Relaxed structures: LaYAl2O6

In LaYAl2O6, every Y atom was replaced by Sc, Lu or Bi. Each began in the structure of LaYAl2O6, and the atoms and the lattice relaxed within its symmetry.

LaYAl2O6 (P4/mmm), unstable to distortion according to a learned potential, relaxed in LDA:
{"group": "P4/mmm", "cell": {"a": 3.691, "c": 7.377}, "sites": [["Al", "2g", 0, 0, 0.2452], ["La", "1d", 0.5, 0.5, 0.5], ["O", "1a", 0, 0, 0], ["O", "1b", 0, 0, 0.5], ["O", "4i", 0, 0.5, 0.2427], ["Y", "1c", 0.5, 0.5, 0]]}

LaScAl2O6 (P4/mmm), unstable to distortion according to a learned potential, relaxed in LDA:
{"group": "P4/mmm", "cell": {"a": 3.66, "c": 7.302}, "sites": [["Al", "2g", 0, 0, 0.2418], ["La", "1d", 0.5, 0.5, 0.5], ["O", "1a", 0, 0, 0], ["O", "1b", 0, 0, 0.5], ["O", "4i", 0, 0.5, 0.2382], ["Sc", "1c", 0.5, 0.5, 0]]}

LaLuAl2O6 (P4/mmm), unstable to distortion according to a learned potential, relaxed in LDA:
{"group": "P4/mmm", "cell": {"a": 3.679, "c": 7.349}, "sites": [["Al", "2g", 0, 0, 0.244], ["La", "1d", 0.5, 0.5, 0.5], ["Lu", "1c", 0.5, 0.5, 0], ["O", "1a", 0, 0, 0], ["O", "1b", 0, 0, 0.5], ["O", "4i", 0, 0.5, 0.2409]]}

LaBiAl2O6 (P4/mmm), unstable to distortion according to a learned potential, relaxed in LDA:
{"group": "P4/mmm", "cell": {"a": 3.731, "c": 7.45}, "sites": [["Al", "2g", 0, 0, 0.2486], ["Bi", "1c", 0.5, 0.5, 0], ["La", "1d", 0.5, 0.5, 0.5], ["O", "1a", 0, 0, 0], ["O", "1b", 0, 0, 0.5], ["O", "4i", 0, 0.5, 0.2502]]}

LaScAl2O6 (P4/mmm), held on the lattice of LaYAl2O6, relaxed in LDA:
{"group": "P4/mmm", "cell": {"a": 3.691, "c": 7.376}, "sites": [["Al", "2g", 0, 0, 0.2413], ["La", "1d", 0.5, 0.5, 0.5], ["O", "1a", 0, 0, 0], ["O", "1b", 0, 0, 0.5], ["O", "4i", 0, 0.5, 0.2384], ["Sc", "1c", 0.5, 0.5, 0]]}
